Crystal record: NiGaSi2O6 (R3)

This crystal was modelled from NiGaPb2O6 (R3) by replacing Pb by Si.

r2SCAN: meta-GGA DFT (VASP), gave the structure
CHGNet 0.3.0: machine-learned potential, relaxed for itself

Computing times, on virtual CPUs of a shared Intel Xeon server
Method | k-points | One run
r2SCAN (VASP) | 7×7×7 | not given
TM (VASP) | 7×7×7 | not given
CHGNet 0.3.0 | n/a | under 1 s on 1 CPU
PBEsol+DMFT (w2dynamics) | 8×8×8 | 9.8 min on 8 CPUs
One run is the wall time to compute the 10-atom cell from scratch, at fixed geometry with those k-points, plus any analysis of its bands, orbitals and charges, which differs between methods. DMFT's k-points and times are for primitive cells, which can have fewer atoms, and one run covers its bands and all the iterations of its loop.

r2SCAN often misses the gap of magnetic compounds like this one. The density of states is a broadened average over interpolated bands, and can be 20% or more from the value at the Fermi level itself. The spins were started parallel, and another order may lie lower.

The crystal is trigonal (R3). Its primitive cell in extended XYZ format, in Å:
10
Lattice="2.4245 1.3998 4.2047 -2.4245 1.3998 4.2047 0 -2.7995 4.2047" pbc="T T T"
O 0.443 -1.354 4.969
O -1.394 0.293 4.969
O 0.951 1.06 4.969
O -0.557 1.405 7.118
O 1.495 -0.22 7.118
O -0.938 -1.185 7.118
Ni 0 0 9.626
Ga 0 0 3.464
Si 0 0 12.495
Si 0 0 6.165

Property | r2SCAN | CHGNet 0.3.0
Formation energy (eV/atom) | −2.000 | n/a
Spin moment per atom (μB) | 0.11 | n/a
Volume per atom (Å³) | 8.56 | 8.81
Bulk modulus (GPa) | n/a | 217
Density of states at E_F (states/eV per atom) | 0.52 | n/a

It has no band gap in r2SCAN, and the states at the Fermi level are mainly Ni d. The hybrid HSE06 in the program VASP has no result, as it failed a test of convergence. Dynamical mean-field theory (PBEsol+DMFT in w2dynamics; U = 8.9 eV and J = 0.93 eV on Ni d; a static U of 8 eV on O p) describes the paramagnet at 600 K. Such results depend on U and J, and a gap is typically 0.6 eV off. The paramagnet is an insulator, whose gap is set by a wide band with few states. It has a gap of about 2.2 eV and unscreened d moments of up to 1.0 μB.

At 0 K, CHGNet 0.3.0 finds it unstable, with imaginary vibration in a supercell of 80 atoms (down to 275i cm⁻¹).